Relaxed structures: Cd3HgSe4

One point defect at a time was put into Cd3HgSe4: Cd-on-Hg antisite; Cd vacancy. The perfect cell has 32 atoms. Its lattice was held, and the atoms relaxed.

A neutral Cd-on-Hg antisite in Cd3HgSe4 (P-43m), 32-atom cell, relaxed in PBEsol (VASP):
{"group": "I-43m", "cell": {"a": 12.207}, "sites": [["Cd", "2a", 0, 0, 0], ["Cd", "24g", 0.0002, 0.2498, 0.7502], ["Hg", "6b", 0, 0, 0.5], ["Se", "8c", 0.1248, 0.1248, 0.8752], ["Se", "24g", 0.1258, 0.3742, 0.6258]]}

A neutral Cd vacancy in Cd3HgSe4 (P-43m), 32-atom cell, relaxed in PBEsol (VASP):
{"group": "I-42m", "cell": {"a": 12.207, "c": 12.207}, "sites": [["Cd", "2b", 0, 0, 0.5], ["Cd", "4c", 0, 0.5, 0], ["Cd", "16j", 0.0051, 0.2458, 0.2448], ["Hg", "8i", 0.2425, 0.2425, 0.0102], ["Se", "8i", 0.1112, 0.1112, 0.1148], ["Se", "8i", 0.1254, 0.1254, 0.6264], ["Se", "16j", 0.1256, 0.3739, 0.3741]]}
